Relaxed structures: Zr2Pd2Ag2InAl

In Zr2Pd2Ag2InAl, every Pd atom was replaced by Cu or Zn. Each began in the structure of Zr2Pd2Ag2InAl, and the atoms and the lattice relaxed within its symmetry.

Zr2Pd2Ag2InAl (P-4m2), relaxed in r2SCAN+SOC:
{"group": "P-4m2", "cell": {"a": 4.616, "c": 6.694}, "sites": [["Ag", "2g", 0, 0.5, 0.7395], ["Al", "1d", 0, 0, 0.5], ["In", "1b", 0.5, 0.5, 0], ["Pd", "2g", 0, 0.5, 0.2682], ["Zr", "1a", 0, 0, 0], ["Zr", "1c", 0.5, 0.5, 0.5]]}

Zr2Cu2Ag2InAl (P-4m2), relaxed in PBEsol:
{"group": "P-4m2", "cell": {"a": 4.554, "c": 6.496}, "sites": [["Ag", "2g", 0, 0.5, 0.7379], ["Al", "1d", 0, 0, 0.5], ["Cu", "2g", 0, 0.5, 0.2644], ["In", "1b", 0.5, 0.5, 0], ["Zr", "1a", 0, 0, 0], ["Zr", "1c", 0.5, 0.5, 0.5]]}

Zr2Cu2Ag2InAl (P-4m2), relaxed in r2SCAN+SOC:
{"group": "P-4m2", "cell": {"a": 4.585, "c": 6.54}, "sites": [["Ag", "2g", 0, 0.5, 0.7376], ["Al", "1d", 0, 0, 0.5], ["Cu", "2g", 0, 0.5, 0.2649], ["In", "1b", 0.5, 0.5, 0], ["Zr", "1a", 0, 0, 0], ["Zr", "1c", 0.5, 0.5, 0.5]]}

Zr2Zn2Ag2InAl (P-4m2), unstable to distortion according to a learned potential, relaxed in PBEsol:
{"group": "P-4m2", "cell": {"a": 4.618, "c": 6.603}, "sites": [["Ag", "2g", 0, 0.5, 0.7379], ["Al", "1d", 0, 0, 0.5], ["In", "1b", 0.5, 0.5, 0], ["Zn", "2g", 0, 0.5, 0.2596], ["Zr", "1a", 0, 0, 0], ["Zr", "1c", 0.5, 0.5, 0.5]]}

Zr2Zn2Ag2InAl (P-4m2), unstable to distortion according to a learned potential, relaxed in r2SCAN+SOC:
{"group": "P-4m2", "cell": {"a": 4.651, "c": 6.645}, "sites": [["Ag", "2g", 0, 0.5, 0.7374], ["Al", "1d", 0, 0, 0.5], ["In", "1b", 0.5, 0.5, 0], ["Zn", "2g", 0, 0.5, 0.2599], ["Zr", "1a", 0, 0, 0], ["Zr", "1c", 0.5, 0.5, 0.5]]}

Zr2Cu2Ag2InAl (P-4m2), held on the lattice of Zr2Pd2Ag2InAl, relaxed in r2SCAN:
{"group": "P-4m2", "cell": {"a": 4.616, "c": 6.7}, "sites": [["Ag", "2g", 0, 0.5, 0.7377], ["Al", "1d", 0, 0, 0.5], ["Cu", "2g", 0, 0.5, 0.2659], ["In", "1b", 0.5, 0.5, 0], ["Zr", "1a", 0, 0, 0], ["Zr", "1c", 0.5, 0.5, 0.5]]}

Zr2Cu2Ag2InAl (P-4m2), held on the lattice of Zr2Pd2Ag2InAl, relaxed in PBEsol:
{"group": "P-4m2", "cell": {"a": 4.583, "c": 6.648}, "sites": [["Ag", "2g", 0, 0.5, 0.7381], ["Al", "1d", 0, 0, 0.5], ["Cu", "2g", 0, 0.5, 0.2652], ["In", "1b", 0.5, 0.5, 0], ["Zr", "1a", 0, 0, 0], ["Zr", "1c", 0.5, 0.5, 0.5]]}

Zr2Cu2Ag2InAl (P-4m2), held on the lattice of Zr2Pd2Ag2InAl, relaxed in r2SCAN+SOC:
{"group": "P-4m2", "cell": {"a": 4.616, "c": 6.695}, "sites": [["Ag", "2g", 0, 0.5, 0.7377], ["Al", "1d", 0, 0, 0.5], ["Cu", "2g", 0, 0.5, 0.2658], ["In", "1b", 0.5, 0.5, 0], ["Zr", "1a", 0, 0, 0], ["Zr", "1c", 0.5, 0.5, 0.5]]}
